Relaxed structures: Ba2LiScO4

Biaxial strain was applied to Ba2LiScO4 in the (001) plane. Positive strain is tensile. Indices refer to the conventional cell of the ordered crystal (P4/mmm). The atoms and the rest of the lattice relaxed, so that the only stress is the imposed one.

Ba2LiScO4 (P4/mmm), -1% biaxial strain in the (001) plane, relaxed in PBEsol (VASP):
{"group": "P4/mmm", "cell": {"a": 4.068, "c": 8.04}, "sites": [["Ba", "2h", 0.5, 0.5, 0.2285], ["Li", "1b", 0, 0, 0.5], ["O", "2f", 0, 0.5, 0], ["O", "2g", 0, 0, 0.2797], ["Sc", "1a", 0, 0, 0]]}

Ba2LiScO4 (P4/mmm), -0.5% biaxial strain in the (001) plane, relaxed in PBEsol (VASP):
{"group": "P4/mmm", "cell": {"a": 4.088, "c": 8.02}, "sites": [["Ba", "2h", 0.5, 0.5, 0.2279], ["Li", "1b", 0, 0, 0.5], ["O", "2f", 0, 0.5, 0], ["O", "2g", 0, 0, 0.2792], ["Sc", "1a", 0, 0, 0]]}

Ba2LiScO4 (P4/mmm), +0.5% biaxial strain in the (001) plane, relaxed in PBEsol (VASP):
{"group": "P4/mmm", "cell": {"a": 4.129, "c": 7.983}, "sites": [["Ba", "2h", 0.5, 0.5, 0.2269], ["Li", "1b", 0, 0, 0.5], ["O", "2f", 0, 0.5, 0], ["O", "2g", 0, 0, 0.2782], ["Sc", "1a", 0, 0, 0]]}

Ba2LiScO4 (P4/mmm), +1% biaxial strain in the (001) plane, relaxed in PBEsol (VASP):
{"group": "P4/mmm", "cell": {"a": 4.15, "c": 7.965}, "sites": [["Ba", "2h", 0.5, 0.5, 0.2263], ["Li", "1b", 0, 0, 0.5], ["O", "2f", 0, 0.5, 0], ["O", "2g", 0, 0, 0.2777], ["Sc", "1a", 0, 0, 0]]}

Ba2LiScO4 (P4/mmm), +1% biaxial strain in the (001) plane, other dimensions held, relaxed in PBEsol (VASP):
{"group": "P4/mmm", "cell": {"a": 4.15, "c": 8.001}, "sites": [["Ba", "2h", 0.5, 0.5, 0.2257], ["Li", "1b", 0, 0, 0.5], ["O", "2f", 0, 0.5, 0], ["O", "2g", 0, 0, 0.2777], ["Sc", "1a", 0, 0, 0]]}
